Computed properties of Cs2CuBrCl6 (I4/mmm)

The starting structure is a calculated one from the Alexandria database (agm004472187).

Method
VASP relaxed the cell in HSE06, with PBE PAW potentials (Cl, Cu, Br, Cs_sv), a 500 eV cutoff, Gaussian smearing of 0.02 eV, 25% exact exchange screened at 0.2 1/Å, and energies, forces and stresses corrected to twice the k-points along each axis by r2SCAN's change. A copy was also relaxed with r2SCAN (VASP) and the machine-learned potential PET-OMAD-S.

Computing times, on virtual CPUs of a shared Intel Xeon server
Method | k-points | One run
HSE06 (VASP) | 2×2×2 | not given
r2SCAN (VASP) | 4×4×4 | not given
SCAN (GPAW) | 4×4×4 | 11 min on 4 CPUs
HLE17 (VASP) | 4×4×4 | not given
CAM-B3LYP (VASP) | 3×3×3 | not given
PET-OMAD-S | n/a | under 1 s on 1 CPU
One run is the wall time to compute the 10-atom cell from scratch, at fixed geometry with those k-points, plus any analysis of its bands, orbitals and charges, which differs between methods. Semilocal runs correct the energies, forces and stresses of HSE06 (VASP) for a coarse k-mesh, and a single run's time leaves them out.

The formation energy's elemental references include the Br2 molecule. The HSE06 k-mesh is coarse, which can put its gap about 0.05 eV off.

Structure
The crystal is tetragonal, I4/mmm (No. 139), with a = 7.696 Å, c = 10.977 Å. Its sites are Cl 4e (0, 0, 0.2841), 8h (0.199, 0.199, 0); Cu 2a (0, 0, 0); Br 2b (0, 0, 1/2); Cs 4d (0, 1/2, 1/4).

Stability
At 0 K, PBEsol in the program GPAW finds no imaginary vibration at the zone centre.

Properties
Band gap (eV): HSE06 gives 1.54, r2SCAN gives 0.77
Formation energy (eV/atom): HSE06 gives −1.065, r2SCAN gives −1.239, PET-OMAD-S gives −1.100
Volume per atom (Å³): HSE06 gives 32.50, r2SCAN gives 30.63, PET-OMAD-S gives 29.36
Bulk modulus (GPa): PET-OMAD-S gives 15
Harmonic-mean electron mass (m_e): HSE06 gives 0.626, r2SCAN gives 0.411

CAM-B3LYP typically makes a semiconductor's gap 2.5 eV too wide. The hybrid CAM-B3LYP in the program VASP disagrees on the band gap, giving 4.17 eV. Local-orbital PBEsol in the program SIESTA disagrees on the harmonic-mean electron mass, giving 0.179 m_e.